Trigonal NbW3S7Se from first principles

NbW3S7Se was modelled from TaW3S7Se (P3m1; itself made from WS2 by substitution) by replacing Ta by Nb.

We optimised the atoms and lattice with plane-wave PBE+D3(BJ) in VASP, keeping the symmetry.

Computing times, on virtual CPUs of a shared server
Method | k-points | One run
PBE+D3(BJ) (VASP) | 11×11×1 | not given
r2SCAN (GPAW) | 11×11×1 | 4.2 min on 6 CPUs
One run is the wall time to compute the 12-atom cell from scratch, at fixed geometry with those k-points, plus any analysis of its bands, orbitals and charges, which differs between methods.

The density of states is a broadened average over interpolated bands, and can be 20% or more from the value at the Fermi level itself. The orbitals' densities at the program's own Fermi level add up to more than the PBE+D3(BJ) density of states. Two such values in three are over 10% too low, and some by half. The formation energy's elemental references include the S8 molecule.

data_NbW3S7Se
_symmetry_space_group_name_H-M 'P3m1'
_symmetry_Int_Tables_number 156
_cell_length_a 3.201
_cell_length_b 3.201
_cell_length_c 24.323
_cell_angle_alpha 90
_cell_angle_beta 90
_cell_angle_gamma 120
loop_
_atom_site_label
_atom_site_fract_x
_atom_site_fract_y
_atom_site_fract_z
S1 0.3333 0.6667 0.3096
S2 0 0 0.0619
S3 0.3333 0.6667 0.4377
S4 0 0 0.19
S5 0.3333 0.6667 0.8142
S6 0 0 0.5545
S7 0.3333 0.6667 0.9423
Se1 0 0 0.6927
Nb1 0.3333 0.6667 0.6193
W1 0.3333 0.6667 0.126
W2 0 0 0.3736
W3 0 0 0.8783

Method | Formation energy (eV/atom) | Volume per atom (Å³) | Density of states within 0.4 eV of E_F (states/eV per atom)
PBE+D3(BJ) | −0.939 | 17.98 | 0.20

It has no band gap in PBE+D3(BJ).